Relaxed structures from a DFT study of In on Zr's site in ZrO2 (P42/nmc)

They can include metastable forms and reference structures, such as a clean host or a free molecule. Learned potentials proposed many of the starting structures, and made any amorphous part.

A periodic cell (InO40Zr19, charge -1), relaxed in r2SCAN:
60
Lattice="3.6008 7.2017 -5.2272 3.6008 7.2017 5.2272 7.2017 -3.6008 -5.2272" pbc="T T T"
O 9.898 2.68 -8.12
O 8.122 4.513 -7.567
Zr 6.327 4.506 -6.522
Zr 9.933 4.506 -6.537
O 6.328 2.7 -5.518
O 9.878 2.7 -5.517
O 6.317 6.315 -5.501
O 9.877 6.315 -5.522
O 13.51 9.878 -5.504
O 8.106 8.117 -4.973
O 11.672 8.103 -4.952
O 8.109 0.896 -4.948
O 4.537 4.497 -4.95
O 8.092 4.505 -4.944
Zr 8.104 -0.918 -3.93
Zr 4.487 2.697 -3.924
Zr 8.104 2.7 -3.919
Zr 4.504 6.301 -3.916
Zr 8.104 6.318 -3.929
Zr 11.707 6.298 -3.926
Zr 8.103 9.898 -3.915
Zr 11.705 9.9 -3.926
O 6.308 -0.872 -2.898
O 2.691 2.698 -2.873
O 6.295 2.703 -2.898
O 9.912 2.701 -2.898
O 6.305 6.203 -2.913
O 9.899 6.276 -2.898
O 9.909 9.929 -2.893
O 6.302 10.005 -2.916
O 4.495 8.101 -2.392
O 8.112 8.108 -2.392
O 4.495 0.915 -2.344
O 8.099 0.936 -2.328
O 4.485 4.485 -2.327
O 8.109 4.469 -2.326
O 11.687 8.095 -2.343
O 8.124 11.726 -2.327
Zr 2.702 0.899 -1.313
Zr 6.298 0.919 -1.314
Zr 2.683 4.498 -1.297
Zr 6.297 4.527 -1.314
Zr 9.912 4.478 -1.313
In 6.304 8.1 -1.305
Zr 9.875 8.095 -1.311
Zr 6.309 11.676 -1.316
O 2.683 2.688 -0.276
O 6.3 2.722 -0.277
O 9.931 6.286 -0.296
O 6.304 6.286 -0.226
O 6.305 9.916 -0.228
O 0.896 0.884 0.255
O 4.467 4.5 0.278
O 8.137 4.497 0.276
O 4.41 8.102 0.294
O 8.197 8.098 0.294
Zr 4.518 6.299 1.304
Zr 8.101 6.299 1.301
O 6.314 6.308 2.354
O 4.512 8.093 2.883

A periodic cell (InO40Zr19, charge +1), relaxed in r2SCAN:
60
Lattice="3.6008 7.2017 -5.2272 3.6008 7.2017 5.2272 7.2017 -3.6008 -5.2272" pbc="T T T"
O 9.987 2.921 -8.108
O 7.985 4.501 -7.674
Zr 6.206 4.48 -6.578
Zr 9.618 4.531 -6.491
O 6.328 2.696 -5.553
O 9.841 2.698 -5.478
O 6.259 6.266 -5.512
O 9.787 6.364 -5.497
O 13.547 9.855 -5.518
O 8.09 0.939 -5.041
O 4.513 4.423 -5.045
O 8.068 4.519 -5.014
O 8.025 8.133 -5.038
O 11.687 8.14 -5.024
Zr 8.092 -0.818 -4.02
Zr 8.104 2.715 -3.952
Zr 4.527 6.189 -4.016
Zr 4.517 2.639 -3.949
Zr 8.141 6.359 -3.928
Zr 11.8 6.427 -3.884
Zr 8.077 9.865 -3.94
Zr 11.749 9.968 -3.948
O 6.371 -1.133 -2.899
O 6.299 2.701 -2.909
O 9.87 2.722 -2.882
O 9.967 6.29 -2.914
O 6.253 6.418 -2.88
O 6.235 9.785 -2.869
O 9.911 9.929 -2.949
O 2.758 2.676 -2.833
O 8.25 8.096 -2.491
O 4.528 0.812 -2.405
O 8.07 0.871 -2.424
O 4.511 4.547 -2.418
O 8.085 4.577 -2.403
O 11.798 8.153 -2.44
O 8.022 11.674 -2.421
Zr 9.984 8.1 -1.36
Zr 2.709 0.882 -1.301
Zr 6.294 0.942 -1.318
Zr 2.768 4.527 -1.294
Zr 9.896 4.488 -1.349
Zr 6.302 4.564 -1.328
In 6.558 8.083 -1.333
Zr 6.228 11.633 -1.312
O 4.489 8.101 -1.094
O 2.656 2.73 -0.279
O 6.288 2.736 -0.309
O 9.997 6.298 -0.325
O 6.316 6.273 -0.17
O 6.274 9.898 -0.174
O 4.461 4.485 0.211
O 8.18 4.504 0.189
O 8.221 8.07 0.226
O 0.949 0.884 0.42
O 4.37 8.116 0.378
Zr 4.504 6.194 1.342
Zr 8.089 6.274 1.3
O 6.277 6.28 2.37
O 4.518 8.083 2.887

A periodic cell (InO40Zr19, charge -3), relaxed in r2SCAN:
60
Lattice="3.6008 7.2017 -5.2272 3.6008 7.2017 5.2272 7.2017 -3.6008 -5.2272" pbc="T T T"
O 9.856 2.494 -8.133
O 8.184 4.589 -7.568
Zr 6.361 4.523 -6.491
Zr 9.909 4.536 -6.464
O 6.426 2.692 -5.56
O 9.738 2.718 -5.55
O 6.375 6.339 -5.484
O 9.805 6.36 -5.522
O 13.555 9.819 -5.487
O 8.047 8.172 -5.024
O 8.094 0.875 -4.91
O 4.704 4.492 -4.935
O 8.072 4.539 -4.907
O 11.464 8.148 -4.921
Zr 8.095 -0.979 -3.943
Zr 4.402 2.706 -3.888
Zr 8.093 2.707 -3.917
Zr 4.467 6.287 -3.917
Zr 11.668 6.337 -3.917
Zr 8.094 6.398 -3.946
Zr 8.125 9.926 -3.921
Zr 11.701 9.904 -3.917
O 6.308 -0.668 -2.909
O 6.261 2.694 -2.93
O 9.921 2.717 -2.922
O 9.876 6.087 -2.9
O 6.293 6.15 -2.924
O 6.299 10.073 -2.928
O 9.937 10.156 -2.929
O 2.619 2.672 -2.806
O 4.242 8.095 -2.553
O 8.356 8.139 -2.554
O 4.459 1.005 -2.343
O 8.109 1.041 -2.282
O 4.438 4.425 -2.316
O 8.077 4.36 -2.28
O 11.602 8.048 -2.346
O 8.147 11.803 -2.313
Zr 6.279 0.972 -1.35
Zr 6.257 4.521 -1.367
Zr 6.332 11.692 -1.367
Zr 2.689 0.907 -1.302
Zr 9.904 4.437 -1.342
Zr 2.624 4.492 -1.263
In 6.297 8.109 -1.307
Zr 9.883 8.065 -1.229
O 2.597 2.677 -0.261
O 6.214 2.791 -0.272
O 9.975 6.247 -0.29
O 6.307 6.06 -0.052
O 6.27 10.16 -0.049
O 0.927 0.839 0.201
O 4.267 4.526 0.294
O 8.305 4.466 0.304
O 4.321 8.106 0.325
O 8.247 8.104 0.323
Zr 4.582 6.304 1.344
Zr 8.11 6.274 1.313
O 6.359 6.351 2.424
O 4.521 8.019 2.884

A periodic cell (InO40Zr19, charge -2, atomic moments summing to 0.8 μB), relaxed in r2SCAN:
60
Lattice="3.6008 7.2017 -5.2272 3.6008 7.2017 5.2272 7.2017 -3.6008 -5.2272" pbc="T T T"
O 9.871 2.588 -8.118
O 8.145 4.546 -7.573
Zr 6.332 4.512 -6.505
Zr 9.915 4.526 -6.508
O 6.369 2.693 -5.522
O 9.812 2.721 -5.521
O 6.33 6.332 -5.486
O 9.849 6.334 -5.517
O 13.529 9.856 -5.489
O 8.081 8.139 -4.999
O 8.115 0.887 -4.931
O 4.619 4.5 -4.937
O 8.063 4.525 -4.932
O 11.569 8.13 -4.942
Zr 8.096 -0.942 -3.93
Zr 4.444 2.703 -3.902
Zr 8.09 2.705 -3.917
Zr 4.482 6.301 -3.912
Zr 11.687 6.317 -3.921
Zr 8.087 6.353 -3.93
Zr 8.1 9.912 -3.913
Zr 11.693 9.908 -3.916
O 6.299 -0.761 -2.898
O 6.273 2.681 -2.903
O 9.909 2.735 -2.902
O 6.289 6.22 -2.896
O 9.884 6.179 -2.895
O 6.292 9.998 -2.895
O 9.913 10.031 -2.892
O 2.657 2.7 -2.834
O 4.375 8.107 -2.465
O 8.208 8.115 -2.464
O 4.466 0.949 -2.347
O 8.106 0.988 -2.311
O 8.078 4.433 -2.314
O 4.465 4.467 -2.316
O 11.639 8.074 -2.344
O 8.117 11.755 -2.316
Zr 2.691 0.907 -1.303
Zr 6.287 0.947 -1.33
Zr 2.651 4.503 -1.277
Zr 6.274 4.531 -1.325
Zr 9.896 4.468 -1.33
In 6.29 8.111 -1.302
Zr 9.869 8.089 -1.281
Zr 6.31 11.687 -1.325
O 2.651 2.683 -0.258
O 6.251 2.76 -0.262
O 9.932 6.281 -0.289
O 6.296 6.194 -0.142
O 6.285 10.026 -0.14
O 0.897 0.874 0.227
O 4.358 4.516 0.291
O 8.206 4.485 0.283
O 4.4 8.11 0.29
O 8.179 8.108 0.29
Zr 4.538 6.312 1.325
Zr 8.098 6.298 1.304
O 6.324 6.317 2.394
O 4.515 8.072 2.879

A periodic cell (InO40Zr19, charge +1), relaxed in r2SCAN:
60
Lattice="3.6008 7.2017 -5.2272 3.6008 7.2017 5.2272 7.2017 -3.6008 -5.2272" pbc="T T T"
O 9.756 2.635 -8.008
O 8.061 4.434 -7.553
Zr 6.253 4.347 -6.573
Zr 9.908 4.414 -6.507
O 6.308 6.251 -5.533
O 9.901 6.26 -5.458
O 6.311 2.629 -5.447
O 9.935 2.617 -5.432
O 13.467 9.844 -5.44
O 4.497 4.444 -4.981
O 8.165 4.422 -4.964
O 8.095 8.057 -5.021
O 8.081 0.832 -4.923
O 11.696 8.034 -4.92
O 6.296 6.259 -4.05
Zr 4.576 2.638 -3.954
Zr 8.082 -0.994 -3.909
Zr 8.105 2.629 -3.915
Zr 8.392 6.247 -3.948
Zr 11.831 6.241 -3.881
Zr 4.199 6.267 -3.945
Zr 8.007 9.801 -3.907
Zr 11.585 9.819 -3.873
O 6.318 -1.014 -2.826
O 2.815 2.718 -2.788
O 6.317 2.71 -2.805
O 9.862 2.79 -2.833
O 10.038 6.22 -2.793
O 9.804 9.832 -2.801
O 6.262 9.869 -2.826
O 4.534 0.841 -2.381
O 4.516 7.862 -2.409
O 8.062 7.868 -2.41
O 8.098 0.886 -2.321
O 4.589 4.723 -2.322
O 8.01 4.735 -2.313
O 11.695 8.04 -2.294
O 8.048 11.691 -2.345
Zr 6.306 0.839 -1.302
Zr 2.757 0.957 -1.34
Zr 2.732 4.485 -1.28
Zr 9.918 4.469 -1.323
Zr 9.857 7.988 -1.279
In 6.282 8.077 -1.251
Zr 6.281 11.613 -1.259
Zr 6.308 4.391 -1.178
O 6.307 2.605 -0.19
O 2.688 2.661 -0.212
O 6.285 6.237 -0.237
O 9.858 6.23 -0.212
O 6.308 9.865 -0.155
O 0.839 0.856 0.206
O 4.508 4.405 0.297
O 8.067 4.409 0.304
O 4.418 8.066 0.302
O 8.17 8.051 0.288
Zr 8.085 6.227 1.328
Zr 4.505 6.265 1.324
O 6.302 6.24 2.423
O 4.573 8.076 2.878

A periodic cell (InO96Zr47, charge -1), relaxed in r2SCAN:
144
Lattice="0 -7.2017 10.4544 7.2017 -10.8025 0 7.2017 10.8025 0" pbc="T T T"
O 0.898 0.898 0.249
O 4.502 0.904 0.249
O 4.499 -6.299 0.273
O 8.097 -6.303 0.272
O 4.501 -2.697 0.269
O 8.101 -2.702 0.283
O 11.701 -2.702 0.283
O 8.103 0.901 0.276
O 11.7 0.9 0.276
O 4.504 4.501 0.273
O 8.102 4.503 0.273
O 8.101 8.104 0.269
Zr 8.104 -8.115 1.306
Zr 4.499 -4.494 1.307
Zr 8.105 -4.51 1.314
Zr 11.699 -4.509 1.315
Zr 0.903 -0.892 1.308
Zr 4.497 -0.887 1.305
Zr 8.102 -0.898 1.314
Zr 11.701 -0.899 1.314
Zr 4.497 2.692 1.31
Zr 8.101 2.702 1.309
Zr 11.702 2.701 1.308
Zr 8.103 6.308 1.307
O 6.3 -8.091 2.335
O 9.9 -7.991 2.304
O 2.7 -4.502 2.333
O 6.3 -4.5 2.337
O 9.902 -4.498 2.345
O 2.701 -1.006 2.302
O 6.301 -0.91 2.337
O 9.902 -0.898 2.347
O 13.502 -0.91 2.338
O 6.302 2.712 2.337
O 9.902 2.698 2.337
O 6.302 6.303 2.338
O 8.091 -9.902 2.838
O 4.511 0.903 2.838
O 4.497 -6.298 2.883
O 8.092 -6.283 2.897
O 0.889 -2.717 2.894
O 4.509 -2.718 2.894
O 8.106 -2.703 2.892
O 11.699 -2.704 2.892
O 8.095 0.9 2.889
O 11.708 0.901 2.889
O 4.511 4.52 2.898
O 8.105 4.505 2.883
Zr 6.327 -9.901 3.919
Zr 2.7 -6.288 3.92
Zr 6.297 -6.298 3.918
Zr 9.903 -6.334 3.923
Zr 2.699 -2.666 3.919
Zr 6.303 -2.703 3.92
Zr 9.902 -2.714 3.93
Zr 13.5 -2.702 3.922
In 2.7 0.901 3.921
Zr 6.275 0.899 3.919
Zr 9.902 0.899 3.919
Zr 6.306 4.503 3.92
O 6.274 -11.711 4.946
O 6.274 -8.091 4.944
O 2.7 -4.484 4.949
O 6.328 -0.911 4.946
O 6.327 2.709 4.945
O 9.902 2.706 4.944
O 9.904 -8.095 5.007
O 6.302 -4.501 4.958
O 9.902 -4.518 4.959
O 13.503 -4.501 4.959
O 2.7 -0.907 5.005
O 9.902 -0.905 4.953
O 4.489 -9.902 5.504
O 7.988 -9.902 5.537
O 4.488 -6.292 5.495
O 8.089 -6.307 5.506
O 11.715 -6.306 5.507
O 0.887 -2.695 5.503
O 4.512 -2.694 5.503
O 8.113 -2.709 5.506
O 11.692 -2.709 5.507
O 4.614 0.9 5.537
O 8.113 0.899 5.503
O 8.112 4.51 5.496
Zr 8.111 -11.697 6.536
Zr 4.504 -8.101 6.524
Zr 8.108 -8.109 6.536
Zr 11.691 -8.108 6.537
Zr 0.898 -4.496 6.53
Zr 4.501 -4.495 6.529
Zr 8.103 -4.509 6.535
Zr 11.7 -4.508 6.536
Zr 4.494 -0.894 6.535
Zr 8.099 -0.9 6.53
Zr 11.705 -0.9 6.53
Zr 8.096 2.701 6.524
O 6.3 -11.705 7.57
O 9.903 -11.701 7.591
O 2.7 -8.101 7.557
O 6.299 -8.099 7.569
O 9.9 -8.103 7.593
O 2.7 -4.498 7.561
O 6.301 -4.5 7.567
O 9.901 -4.503 7.572
O 13.502 -4.5 7.568
O 6.303 -0.903 7.571
O 9.902 -0.902 7.566
O 6.303 2.703 7.568
O 8.103 -13.507 8.117
O 4.499 -9.901 8.112
O 8.105 -9.903 8.132
O 0.899 -6.299 8.101
O 4.502 -6.298 8.101
O 8.103 -6.298 8.119
O 11.7 -6.299 8.119
O 4.499 -2.704 8.117
O 8.102 -2.703 8.117
O 11.701 -2.703 8.117
O 4.497 0.9 8.131
O 8.102 0.901 8.111
Zr 6.302 -13.501 9.149
Zr 2.7 -9.9 9.144
Zr 6.297 -9.902 9.148
Zr 2.7 -6.301 9.132
Zr 6.298 -6.302 9.143
Zr 13.506 -6.304 9.143
Zr 6.301 -2.698 9.149
Zr 9.901 -2.699 9.148
Zr 6.304 0.901 9.148
Zr 9.902 -9.904 9.165
Zr 9.901 -6.304 9.155
Zr 2.701 -2.699 9.154
O 6.294 -15.305 10.177
O 6.301 -11.701 10.181
O 9.901 -11.707 10.196
O 2.7 -8.096 10.164
O 6.308 -8.101 10.18
O 9.902 -8.102 10.196
O 13.496 -8.102 10.18
O 2.7 -4.507 10.168
O 6.308 -4.502 10.178
O 9.902 -4.499 10.182
O 6.301 -0.899 10.182
O 9.902 -0.897 10.178

A periodic cell (InO96Zr47, charge +1), relaxed in r2SCAN:
144
Lattice="0 -7.2017 10.4544 7.2017 -10.8025 0 7.2017 10.8025 0" pbc="T T T"
O 4.542 -2.708 0.228
O 0.864 0.923 0.195
O 4.536 0.925 0.19
O 8.082 8.094 0.225
O 4.495 -6.294 0.278
O 8.1 -6.305 0.277
O 8.101 -2.7 0.274
O 11.71 -2.702 0.273
O 8.115 0.898 0.281
O 11.696 0.898 0.283
O 4.513 4.499 0.278
O 8.12 4.508 0.279
O 2.705 -0.879 1.158
Zr 4.801 -0.881 1.25
Zr 8.119 -8.108 1.287
Zr 4.481 -4.504 1.275
Zr 8.088 -4.498 1.333
Zr 11.724 -4.5 1.333
Zr 0.61 -0.883 1.252
Zr 8.186 -0.906 1.292
Zr 11.632 -0.905 1.289
Zr 4.492 2.693 1.288
Zr 8.096 2.695 1.335
Zr 11.716 2.696 1.334
Zr 8.132 6.301 1.277
O 9.906 -8.016 2.336
O 9.907 -4.519 2.332
O 6.236 -4.38 2.344
O 6.372 6.401 2.345
O 6.349 -8.138 2.353
O 2.705 -4.449 2.378
O 6.452 -0.905 2.398
O 9.911 -0.894 2.39
O 13.362 -0.907 2.398
O 6.266 2.671 2.354
O 9.909 2.747 2.361
O 8.125 -10.067 2.8
O 4.488 0.744 2.798
O 4.517 -6.297 2.878
O 8.068 -6.231 2.896
O 11.692 -2.756 2.898
O 8.126 -2.748 2.901
O 0.985 -2.443 2.867
O 4.422 -2.43 2.87
O 8.123 0.964 2.901
O 11.691 0.964 2.902
O 8.097 4.499 2.88
O 4.538 4.566 2.896
Zr 6.33 -9.897 3.924
Zr 2.707 -6.347 3.918
Zr 9.903 -6.293 3.909
Zr 6.293 -2.691 3.91
Zr 9.91 -2.72 3.94
Zr 13.526 -2.695 3.915
Zr 6.28 0.91 3.925
Zr 9.906 0.9 3.946
In 2.706 0.972 3.942
Zr 6.316 4.503 3.948
Zr 6.293 -6.305 3.95
Zr 2.708 -2.767 4
O 2.702 -0.906 4.886
O 6.311 -11.713 4.967
O 6.274 -8.092 4.961
O 9.898 -8.04 5.023
O 2.703 -4.542 4.992
O 6.27 -4.492 4.961
O 9.904 -4.507 4.985
O 13.538 -4.493 4.966
O 6.299 -0.906 4.966
O 9.905 -0.912 4.979
O 6.323 2.712 4.963
O 9.905 2.691 5.003
O 4.513 -9.909 5.504
O 8.016 -9.879 5.512
O 4.497 -6.318 5.492
O 8.069 -6.287 5.506
O 11.738 -6.287 5.508
O 0.92 -2.721 5.486
O 4.486 -2.717 5.488
O 8.079 -2.707 5.495
O 11.725 -2.708 5.497
O 4.589 0.927 5.512
O 8.1 0.895 5.503
O 8.113 4.486 5.493
Zr 8.111 -11.691 6.494
Zr 4.515 -8.114 6.549
Zr 8.118 -8.091 6.547
Zr 11.704 -8.088 6.546
Zr 0.894 -4.521 6.531
Zr 4.529 -4.519 6.527
Zr 8.115 -4.496 6.537
Zr 11.711 -4.498 6.539
Zr 4.511 -0.886 6.494
Zr 8.093 -0.903 6.526
Zr 11.728 -0.906 6.527
Zr 8.113 2.692 6.547
O 9.911 -11.712 7.541
O 6.323 -11.698 7.577
O 6.302 -8.102 7.595
O 9.91 -8.098 7.608
O 2.712 -4.527 7.585
O 6.319 -4.51 7.582
O 9.911 -4.485 7.594
O 13.506 -4.513 7.583
O 6.296 -0.898 7.577
O 9.909 -0.878 7.588
O 6.315 2.709 7.593
O 2.709 -8.111 7.65
O 8.112 -13.522 8.106
O 4.514 -9.926 8.092
O 8.121 -9.908 8.111
O 0.908 -6.282 8.076
O 4.518 -6.282 8.072
O 8.122 -6.296 8.119
O 11.703 -6.289 8.121
O 4.508 -2.715 8.107
O 8.111 -2.691 8.114
O 11.711 -2.69 8.114
O 4.5 0.892 8.113
O 8.104 0.878 8.091
Zr 6.318 -13.503 9.147
Zr 2.707 -10.022 9.083
Zr 6.313 -9.938 9.134
Zr 9.908 -9.909 9.141
Zr 6.314 -6.266 9.132
Zr 13.52 -6.268 9.129
Zr 2.719 -6.174 9.074
Zr 2.709 -2.662 9.136
Zr 6.302 -2.696 9.146
Zr 6.304 0.863 9.132
Zr 9.915 -6.3 9.159
Zr 9.911 -2.746 9.15
O 2.708 -8.094 10.138
O 6.271 -15.292 10.191
O 6.322 -11.72 10.189
O 9.901 -11.699 10.181
O 6.33 -8.096 10.203
O 9.907 -8.11 10.214
O 13.487 -8.101 10.202
O 2.707 -4.475 10.187
O 6.346 -4.487 10.189
O 9.912 -4.509 10.207
O 6.295 -0.912 10.191
O 9.91 -0.922 10.199

A periodic cell (InO96Zr47, charge -3), relaxed in r2SCAN:
144
Lattice="0 -7.2017 10.4544 7.2017 -10.8025 0 7.2017 10.8025 0" pbc="T T T"
O 0.959 0.887 0.144
O 4.443 0.905 0.146
O 4.513 -6.295 0.259
O 8.065 -6.305 0.274
O 4.526 -2.698 0.256
O 8.118 -2.702 0.301
O 11.675 -2.708 0.302
O 8.113 0.903 0.278
O 11.685 0.907 0.278
O 4.526 4.5 0.268
O 8.091 4.515 0.26
O 8.085 8.104 0.251
Zr 8.087 -8.153 1.277
Zr 4.503 -4.485 1.306
Zr 8.117 -4.521 1.333
Zr 11.69 -4.518 1.336
Zr 0.88 -0.865 1.286
Zr 4.516 -0.856 1.278
Zr 8.116 -0.902 1.327
Zr 11.683 -0.901 1.323
Zr 4.513 2.66 1.288
Zr 8.105 2.719 1.302
Zr 11.7 2.719 1.304
Zr 8.098 6.317 1.308
O 9.898 -7.964 2.268
O 6.275 -7.932 2.306
O 2.699 -4.482 2.307
O 6.3 -4.496 2.321
O 6.327 -1.063 2.312
O 13.475 -1.063 2.308
O 2.7 -1.033 2.256
O 9.902 2.686 2.327
O 6.325 2.869 2.302
O 6.302 6.304 2.322
O 9.903 -4.512 2.367
O 9.9 -0.875 2.376
O 7.864 -9.901 2.64
O 4.734 0.899 2.642
O 4.462 -6.246 2.872
O 8.099 -6.247 2.918
O 0.895 -2.739 2.905
O 4.503 -2.744 2.903
O 8.143 -2.748 2.913
O 11.661 -2.749 2.911
O 8.078 0.905 2.869
O 11.724 0.903 2.869
O 4.502 4.545 2.918
O 8.139 4.552 2.869
Zr 6.298 -9.903 3.917
Zr 9.9 -6.353 3.9
Zr 6.286 -6.299 3.907
Zr 2.699 -6.237 3.92
Zr 6.308 -2.7 3.912
Zr 13.492 -2.696 3.916
Zr 2.702 -2.642 3.884
In 2.7 0.901 3.912
Zr 6.302 0.896 3.918
Zr 9.901 0.897 3.939
Zr 6.317 4.503 3.91
Zr 9.903 -2.764 3.966
O 6.126 -11.69 4.909
O 6.154 -8.109 4.908
O 6.304 -4.5 4.936
O 13.498 -4.498 4.933
O 6.449 -0.893 4.918
O 9.903 -0.937 4.942
O 6.465 2.691 4.899
O 9.892 2.748 4.906
O 9.899 -4.595 4.996
O 2.698 -4.41 4.951
O 9.902 -7.897 5.216
O 2.701 -1.11 5.213
O 7.904 -13.465 5.521
O 4.372 -9.896 5.515
O 4.46 -6.253 5.474
O 7.913 -6.331 5.526
O 11.898 -6.333 5.529
O 4.687 -2.669 5.515
O 8.146 -2.745 5.527
O 11.655 -2.747 5.528
O 8.222 0.898 5.513
O 8.136 4.555 5.475
O 7.911 -9.907 5.563
O 4.69 0.903 5.565
Zr 4.502 -8.073 6.489
Zr 0.887 -4.46 6.508
Zr 4.514 -4.464 6.506
Zr 8.098 -4.545 6.532
Zr 11.708 -4.545 6.531
Zr 8.105 -0.911 6.512
Zr 11.702 -0.908 6.511
Zr 8.099 2.728 6.483
Zr 8.153 -11.691 6.578
Zr 8.141 -8.117 6.567
Zr 11.646 -8.113 6.576
Zr 4.462 -0.89 6.564
O 2.701 -8.073 7.531
O 2.702 -4.489 7.536
O 6.317 2.722 7.548
O 6.288 -11.728 7.561
O 6.284 -8.084 7.556
O 6.299 -4.491 7.566
O 9.903 -4.519 7.578
O 13.503 -4.495 7.566
O 6.316 -0.917 7.568
O 9.9 -0.922 7.567
O 9.911 -11.612 7.7
O 9.892 -8.178 7.705
O 0.893 -6.283 8.044
O 4.508 -6.283 8.044
O 8.128 -13.486 8.119
O 4.497 -9.905 8.098
O 8.116 -6.308 8.123
O 11.68 -6.32 8.124
O 4.483 -2.686 8.115
O 8.101 -2.716 8.123
O 11.704 -2.716 8.124
O 8.106 0.904 8.097
O 8.084 -9.906 8.162
O 4.516 0.915 8.164
Zr 6.306 -13.495 9.149
Zr 2.7 -9.902 9.131
Zr 6.276 -9.898 9.148
Zr 2.699 -6.305 9.087
Zr 6.28 -6.303 9.107
Zr 13.523 -6.316 9.104
Zr 6.301 -2.691 9.146
Zr 9.903 -2.692 9.128
Zr 6.326 0.9 9.141
Zr 9.9 -9.907 9.206
Zr 9.897 -6.302 9.197
Zr 2.705 -2.697 9.186
O 2.715 -8.11 10.122
O 2.689 -4.499 10.141
O 6.306 -15.332 10.159
O 6.304 -11.695 10.167
O 6.3 -8.079 10.169
O 13.493 -8.089 10.168
O 6.303 -4.518 10.162
O 9.896 -4.485 10.181
O 6.296 -0.892 10.17
O 9.908 -0.894 10.167
O 9.894 -11.727 10.254
O 9.905 -8.092 10.25

A periodic cell (InO96Zr47, charge -2, atomic moments summing to 0.8 μB), relaxed in r2SCAN:
144
Lattice="0 -7.2017 10.4544 7.2017 -10.8025 0 7.2017 10.8025 0" pbc="T T T"
O 0.925 0.899 0.212
O 4.479 0.9 0.212
O 4.5 -6.296 0.273
O 8.083 -6.304 0.271
O 4.512 -2.697 0.267
O 8.109 -2.705 0.286
O 11.697 -2.705 0.286
O 8.111 0.9 0.28
O 11.695 0.901 0.28
O 4.52 4.498 0.272
O 8.104 4.508 0.273
O 8.093 8.108 0.267
Zr 8.102 -8.127 1.309
Zr 4.501 -4.488 1.309
Zr 8.109 -4.515 1.321
Zr 11.698 -4.514 1.322
Zr 0.901 -0.877 1.307
Zr 4.503 -0.878 1.307
Zr 8.109 -0.904 1.317
Zr 11.697 -0.903 1.316
Zr 4.502 2.676 1.309
Zr 8.105 2.709 1.307
Zr 11.702 2.71 1.306
Zr 8.104 6.315 1.309
O 6.288 -8.023 2.332
O 9.904 -8.026 2.322
O 2.701 -4.508 2.325
O 6.301 -4.5 2.33
O 9.904 -4.493 2.349
O 2.701 -0.975 2.318
O 6.316 -0.978 2.335
O 13.492 -0.973 2.332
O 9.903 2.698 2.334
O 6.315 2.774 2.33
O 6.304 6.302 2.33
O 9.903 -0.897 2.355
O 8.019 -9.899 2.78
O 4.585 0.897 2.78
O 4.485 -6.278 2.885
O 8.1 -6.267 2.898
O 0.897 -2.728 2.893
O 4.505 -2.734 2.894
O 8.12 -2.724 2.9
O 11.688 -2.722 2.899
O 8.096 0.899 2.882
O 11.71 0.9 2.882
O 4.506 4.53 2.897
O 8.117 4.521 2.884
Zr 6.316 -9.904 3.914
Zr 2.7 -6.275 3.922
Zr 6.298 -6.303 3.914
Zr 9.903 -6.339 3.928
Zr 2.701 -2.66 3.922
Zr 6.302 -2.699 3.918
Zr 9.904 -2.729 3.938
Zr 13.504 -2.699 3.92
In 2.701 0.901 3.911
Zr 6.288 0.9 3.914
Zr 9.903 0.897 3.928
Zr 6.307 4.5 3.916
O 6.234 -11.704 4.943
O 6.237 -8.1 4.942
O 6.301 -4.501 4.948
O 13.505 -4.502 4.947
O 6.365 -0.902 4.945
O 9.905 -0.916 4.947
O 6.372 2.702 4.941
O 9.901 2.717 4.934
O 2.699 -4.467 4.958
O 9.905 -4.536 4.975
O 9.901 -8.04 5.068
O 2.702 -0.961 5.064
O 4.448 -9.902 5.512
O 7.997 -9.902 5.52
O 4.481 -6.284 5.493
O 8.022 -6.307 5.507
O 11.787 -6.31 5.507
O 0.82 -2.691 5.502
O 4.58 -2.693 5.502
O 8.123 -2.717 5.514
O 11.685 -2.719 5.515
O 4.606 0.901 5.52
O 8.157 0.898 5.512
O 8.121 4.519 5.494
Zr 8.123 -11.692 6.538
Zr 4.506 -8.093 6.517
Zr 8.126 -8.111 6.537
Zr 11.68 -8.112 6.539
Zr 0.897 -4.487 6.523
Zr 4.507 -4.489 6.523
Zr 8.101 -4.515 6.533
Zr 11.704 -4.517 6.534
Zr 4.479 -0.891 6.537
Zr 8.101 -0.905 6.528
Zr 11.707 -0.904 6.526
Zr 8.098 2.708 6.515
O 6.297 -11.713 7.568
O 9.901 -11.667 7.629
O 2.701 -8.097 7.554
O 6.297 -8.094 7.566
O 9.903 -8.134 7.632
O 2.702 -4.501 7.558
O 6.301 -4.498 7.567
O 9.903 -4.503 7.571
O 13.505 -4.499 7.565
O 6.306 -0.91 7.568
O 9.903 -0.906 7.566
O 6.308 2.709 7.565
O 8.112 -13.507 8.117
O 4.502 -9.902 8.113
O 8.099 -9.903 8.136
O 0.896 -6.298 8.088
O 4.506 -6.298 8.087
O 8.111 -6.298 8.12
O 11.694 -6.299 8.12
O 4.493 -2.704 8.117
O 8.102 -2.706 8.123
O 11.704 -2.706 8.124
O 4.504 0.903 8.135
O 8.102 0.901 8.113
Zr 6.306 -13.499 9.149
Zr 2.701 -9.898 9.144
Zr 6.295 -9.901 9.149
Zr 2.701 -6.301 9.122
Zr 6.296 -6.305 9.133
Zr 13.509 -6.305 9.132
Zr 6.299 -2.696 9.15
Zr 9.904 -2.695 9.144
Zr 6.308 0.901 9.148
Zr 9.902 -9.908 9.172
Zr 9.902 -6.305 9.167
Zr 2.701 -2.701 9.163
O 6.29 -15.313 10.173
O 6.302 -11.7 10.174
O 9.903 -11.716 10.213
O 2.703 -8.1 10.16
O 6.315 -8.094 10.178
O 9.904 -8.101 10.209
O 13.491 -8.094 10.176
O 2.701 -4.503 10.168
O 6.316 -4.51 10.173
O 9.902 -4.495 10.178
O 6.303 -0.897 10.175
O 9.903 -0.893 10.174
